Crystal record: Ta3NbN4 (C2/c)

This crystal was derived from NbN (P63/mmc) by replacing 75% of the Nb by Hf in an ordered pattern, then replacing Hf by Ta, then rearranging the Ta and Nb atoms into a pattern of space group C2/c.

r2SCAN: meta-GGA DFT (VASP), gave the structure
PET-OMat-S: machine-learned potential, relaxed for itself

Computing times, on virtual CPUs of a shared server
Method | k-points | One run
r2SCAN (VASP) | 6×6×6 | not given
r2SCAN (GPAW) | 6×6×6 | 30 min on 8 CPUs
SCAN (VASP) | 6×6×6 | not given
PET-OMat-S | n/a | under 1 s on 1 CPU
One run is the wall time to compute the 16-atom cell from scratch, at fixed geometry with those k-points, plus any analysis of its bands, orbitals and charges, which differs between methods.

The density of states is a broadened average over interpolated bands, and can be 20% or more from the value at the Fermi level itself. The k-mesh alone can make changes of about 3% in the density of states, so its trend here is hardly resolved.

data_Ta3NbN4
_symmetry_space_group_name_H-M 'C2/c'
_symmetry_Int_Tables_number 15
_cell_length_a 5.916
_cell_length_b 10.243
_cell_length_c 6.355
_cell_angle_alpha 90
_cell_angle_beta 117.73
_cell_angle_gamma 90
loop_
_atom_site_label
_atom_site_fract_x
_atom_site_fract_y
_atom_site_fract_z
N1 0.3735 0.1246 0.0017
N2 0.1227 0.123 0.5001
Ta1 0.2497 0.0416 0.2515
Ta2 0 0.2076 0.75
Nb1 0 0.2918 0.25

At 0 K, PET-OMat-S finds no imaginary vibration at the zone centre.

Property | r2SCAN | PET-OMat-S
Formation energy (eV/atom) | −1.284 | −1.099
Volume per atom (Å³) | 10.65 | 10.79
Bulk modulus (GPa) | n/a | 344
Density of states within 0.4 eV of E_F (states/eV per atom) | 0.15 | n/a

It has no band gap in r2SCAN, and the states at the Fermi level are mainly Ta d and Nb d.